Relaxed structures: Sc4SbTe3

In Sc4SbTe3, one Sb atom in 4 was replaced by As, Sn or Bi. All runs used one cell of 32 atoms, in which the atoms and the lattice relaxed.

As substituting for Sb in Sc4SbTe3 (Cmmm), 1 in 4, relaxed in r2SCAN:
{"group": "Immm", "cell": {"a": 8.325, "b": 11.741, "c": 16.559}, "sites": [["As", "2b", 0, 0.5, 0.5], ["Sb", "2d", 0, 0.5, 0], ["Sb", "4j", 0, 0.5, 0.2495], ["Sc", "4g", 0, 0.2574, 0], ["Sc", "4h", 0, 0.2747, 0.5], ["Sc", "8l", 0, 0.2552, 0.2524], ["Sc", "8m", 0.2218, 0.5, 0.3837], ["Sc", "8m", 0.242, 0.5, 0.1254], ["Te", "2a", 0, 0, 0], ["Te", "2c", 0, 0, 0.5], ["Te", "4i", 0, 0, 0.2454], ["Te", "16o", 0.2492, 0.2496, 0.1247]]}

As substituting for Sb in Sc4SbTe3 (Cmmm), 1 in 4, relaxed in PBEsol:
{"group": "Immm", "cell": {"a": 8.204, "b": 11.571, "c": 16.335}, "sites": [["As", "2b", 0, 0.5, 0.5], ["Sb", "2d", 0, 0.5, 0], ["Sb", "4j", 0, 0.5, 0.2494], ["Sc", "4g", 0, 0.2558, 0], ["Sc", "4h", 0, 0.2722, 0.5], ["Sc", "8l", 0, 0.2546, 0.2526], ["Sc", "8m", 0.2239, 0.5, 0.3833], ["Sc", "8m", 0.2442, 0.5, 0.1258], ["Te", "2a", 0, 0, 0], ["Te", "2c", 0, 0, 0.5], ["Te", "4i", 0, 0, 0.244], ["Te", "16o", 0.2489, 0.2497, 0.1247]]}

Sn substituting for Sb in Sc4SbTe3 (Cmmm), 1 in 4, relaxed in r2SCAN:
{"group": "Immm", "cell": {"a": 8.353, "b": 11.786, "c": 16.632}, "sites": [["Sb", "2d", 0, 0.5, 0], ["Sb", "4j", 0, 0.5, 0.2503], ["Sc", "4g", 0, 0.2568, 0], ["Sc", "4h", 0, 0.2579, 0.5], ["Sc", "8l", 0, 0.2567, 0.2497], ["Sc", "8m", 0.238, 0.5, 0.376], ["Sc", "8m", 0.2384, 0.5, 0.125], ["Sn", "2b", 0, 0.5, 0.5], ["Te", "2a", 0, 0, 0], ["Te", "2c", 0, 0, 0.5], ["Te", "4i", 0, 0, 0.2498], ["Te", "16o", 0.2499, 0.2499, 0.375]]}

Sn substituting for Sb in Sc4SbTe3 (Cmmm), 1 in 4, relaxed in PBEsol:
{"group": "Immm", "cell": {"a": 8.23, "b": 11.618, "c": 16.401}, "sites": [["Sb", "2d", 0, 0.5, 0], ["Sb", "4j", 0, 0.5, 0.2504], ["Sc", "4g", 0, 0.2553, 0], ["Sc", "4h", 0, 0.2559, 0.5], ["Sc", "8l", 0, 0.2551, 0.2496], ["Sc", "8m", 0.2408, 0.5, 0.125], ["Sc", "8m", 0.241, 0.5, 0.3758], ["Sn", "2b", 0, 0.5, 0.5], ["Te", "2a", 0, 0, 0], ["Te", "2c", 0, 0, 0.5], ["Te", "4i", 0, 0, 0.2498], ["Te", "16o", 0.2497, 0.2499, 0.375]]}

Bi substituting for Sb in Sc4SbTe3 (Cmmm), 1 in 4, relaxed in r2SCAN:
{"group": "Immm", "cell": {"a": 8.351, "b": 11.795, "c": 16.672}, "sites": [["Bi", "2d", 0, 0.5, 0], ["Sb", "2b", 0, 0.5, 0.5], ["Sb", "4j", 0, 0.5, 0.2499], ["Sc", "4g", 0, 0.25, 0], ["Sc", "4h", 0, 0.2563, 0.5], ["Sc", "8l", 0, 0.2575, 0.2507], ["Sc", "8m", 0.2375, 0.5, 0.3752], ["Sc", "8m", 0.2439, 0.5, 0.1282], ["Te", "2a", 0, 0, 0], ["Te", "2c", 0, 0, 0.5], ["Te", "4i", 0, 0, 0.2479], ["Te", "16o", 0.2496, 0.2502, 0.125]]}

Bi substituting for Sb in Sc4SbTe3 (Cmmm), 1 in 4, relaxed in PBEsol:
{"group": "Immm", "cell": {"a": 8.23, "b": 11.627, "c": 16.442}, "sites": [["Bi", "2d", 0, 0.5, 0], ["Sb", "2b", 0, 0.5, 0.5], ["Sb", "4j", 0, 0.5, 0.2499], ["Sc", "4g", 0, 0.2488, 0], ["Sc", "4h", 0, 0.2548, 0.5], ["Sc", "8l", 0, 0.2553, 0.2508], ["Sc", "8m", 0.2402, 0.5, 0.3754], ["Sc", "8m", 0.247, 0.5, 0.1282], ["Te", "2a", 0, 0, 0], ["Te", "2c", 0, 0, 0.5], ["Te", "4i", 0, 0, 0.2475], ["Te", "16o", 0.2495, 0.2502, 0.125]]}
